Relaxed structures: GeSH2

In GeSH2, one Ge atom in 9 was replaced by Si or Sb. All runs used one cell of 36 atoms, in which the atoms and the lattice relaxed.

GeSH2 (Cm), relaxed in r2SCAN+rVV10:
{"group": "Cm", "cell": {"a": 5.958, "b": 3.438, "c": 7.779, "beta": 106.06}, "sites": [["Ge", "2a", 0.4921, 0.5, 0.9984], ["H", "2a", 0.0124, 0.5, 0.4555], ["H", "2a", 0.3966, 0, 0.3872], ["S", "2a", 0.2603, 0, 0.8182]]}

Si substituting for Ge in GeSH2 (Cm), 1 in 9, relaxed in r2SCAN+rVV10:
36
Lattice="-0.5967 5.1299 -7.5166 0.5967 5.1299 7.5166 8.8843 -5.1299 0.2928" pbc="T T T"
H 0.795 5.13 -4.593
H 6.839 1.641 -4.395
H 3.724 3.427 -4.405
H 4.342 3.339 -3.997
H 1.267 5.13 -4.015
H 7.227 1.753 -3.767
S 1.939 0 -1.349
S 1.977 3.427 -1.266
S 1.977 6.833 -1.266
S 4.936 -1.711 -1.179
S 4.936 1.711 -1.179
S 4.93 5.13 -1.175
S 7.919 -3.451 -1.149
S 7.899 0 -1.075
S 7.919 3.451 -1.149
Ge 2.894 1.685 0.094
Ge 2.92 5.13 0.126
Ge 2.894 8.575 0.094
Ge 5.876 0 0.206
Ge 5.911 3.43 0.193
Ge 5.911 6.83 0.193
Ge 8.832 -1.743 0.294
Ge 8.832 1.743 0.294
H 1.409 3.298 2.996
H 1.409 6.962 2.996
H 7.326 0 3.149
H 4.321 1.703 3.111
H 7.436 3.489 3.122
H 4.431 5.13 3.076
H 2.013 3.448 3.407
H 2.013 6.811 3.407
H 4.939 1.791 3.52
H 7.9 0 3.624
H 4.998 5.13 3.56
H 7.823 3.377 3.75
Si 9.445 0 7.619

Si substituting for Ge in GeSH2 (Cm), 1 in 9, relaxed in rVV10:
36
Lattice="-0.595 5.2589 -7.0969 0.595 5.2589 7.0969 9.1158 -5.2589 0.2561" pbc="T T T"
Ge 2.372 3.54 -6.964
Ge 5.474 1.741 -6.871
H 0.81 5.259 -4.365
H 7.044 1.672 -4.183
H 3.83 3.463 -4.215
H 4.44 3.448 -3.776
H 1.286 5.259 -3.783
H 7.44 1.817 -3.561
S 1.968 0 -1.332
S 5.059 -1.755 -1.154
S 5.059 1.755 -1.154
S 2.023 3.517 -1.221
S 2.023 7.001 -1.221
S 8.126 -3.549 -1.139
S 8.126 3.549 -1.139
S 5.05 5.259 -1.15
S 8.099 0 -1.049
Ge 2.967 1.719 0.133
Ge 6.027 0 0.247
Ge 6.069 3.518 0.226
Ge 3 5.259 0.184
Ge 9.063 -1.794 0.322
Ge 9.063 1.794 0.322
H 1.491 3.347 2.743
H 1.491 7.171 2.743
H 4.582 5.259 2.849
H 7.557 0 2.88
H 4.425 1.796 2.882
H 7.639 3.587 2.914
H 5.035 1.811 3.321
H 2.031 3.48 3.25
H 2.031 7.038 3.25
H 8.069 0 3.431
H 5.113 5.259 3.38
H 8.035 3.442 3.536
Si 9.677 0 7.216
